TaSi5C6 (Pm)

This crystal was built from SnSi5C6 (Pm; itself made from SiC by substitution) by replacing Sn by Ta.

We optimised the atoms and lattice with plane-wave PBE in our DFT code, keeping the symmetry. For comparison we relaxed it with the machine-learned potential MACE-MPA-0.

Computing times, on virtual CPUs of a shared Intel Xeon (Granite Rapids) server
Method | k-points | One run
PBE (our DFT code) | 6×9×4 | 2.3 min on 1 CPU
r2SCAN (VASP) | 6×9×4 | not given
MACE-MPA-0 | n/a | under 1 s on 1 CPU
One run is the wall time to compute the 12-atom cell from scratch, at fixed geometry with those k-points, plus any analysis of its bands, orbitals and charges, which differs between methods.

The density of states is a broadened average over interpolated bands, and can be 20% or more from the value at the Fermi level itself. The formation energy's elemental references include diamond-cubic C.

data_TaSi5C6
_symmetry_space_group_name_H-M 'Pm'
_symmetry_Int_Tables_number 6
_cell_length_a 5.477
_cell_length_b 3.136
_cell_length_c 7.797
_cell_angle_alpha 90
_cell_angle_beta 90.02
_cell_angle_gamma 90
loop_
_atom_site_label
_atom_site_fract_x
_atom_site_fract_y
_atom_site_fract_z
C1 0.0032 0 0.9946
C2 0.4966 0.5 0.0045
C3 0.6691 0 0.6901
C4 0.8505 0.5 0.317
C5 0.1681 0.5 0.6652
C6 0.3114 0 0.3249
Si1 0.4992 0.5 0.7578
Si2 0.004 0 0.7516
Si3 0.1721 0.5 0.4164
Si4 0.329 0 0.0819
Si5 0.8359 0.5 0.0737
Ta1 0.6608 0 0.4224

Property | PBE | MACE-MPA-0
Formation energy (eV/atom) | −0.070 | −0.090
Volume per atom (Å³) | 11.16 | 11.23
Bulk modulus (GPa) | n/a | 193
Density of states within 0.4 eV of E_F (states/eV per atom) | 0.21 | n/a

It has no band gap in PBE.

At 0 K, MACE-MPA-0 finds no imaginary vibration in a supercell of 48 atoms.